Computed properties of SbVP2I2 (P-6m2)

This crystal was built from SbVP2Br2 (P-6m2; itself made from WSe2 by substitution) by replacing Br by I.

Method
The geometry is from PBE+D3(BJ) (VASP, 500 eV cutoff) under symmetry constraints.

Computing times, on virtual CPUs of a shared server
Method | k-points | One run
PBE+D3(BJ) (VASP) | 12×12×3 | not given
r2SCAN (GPAW) | 12×12×3 | 9.6 min on 2 CPUs
One run is the wall time to compute the 6-atom cell from scratch, at fixed geometry with those k-points, plus any analysis of its bands, orbitals and charges, which differs between methods.

A machine-learned potential finds that this structure, once disturbed, distorts and gains at least 49 meV per atom. The density of states is a broadened average over interpolated bands, and can be 20% or more from the value at the Fermi level itself. The formation energy's elemental references include the I2 molecule and orthorhombic P.

Structure
The crystal is hexagonal (P-6m2). Its primitive cell in JSON:
{"lattice_angstrom": [[3.7002, 0.0, 0.0], [-1.8501, 3.2045, 0.0], [0.0, 0.0, 12.5818]], "species": ["P", "P", "V", "I", "I", "Sb"], "fractional": [[0.6667, 0.3333, 0.0876], [0.6667, 0.3333, 0.9124], [0.3333, 0.6667, 0.0], [0.3333, 0.6667, 0.6838], [0.3333, 0.6667, 0.3162], [0.6667, 0.3333, 0.5]]}

Properties
Method | Formation energy (eV/atom) | Volume per atom (Å³) | Density of states at E_F (states/eV per atom)
PBE+D3(BJ) | −0.160 | 24.86 | 0.57

It has no band gap in PBE+D3(BJ).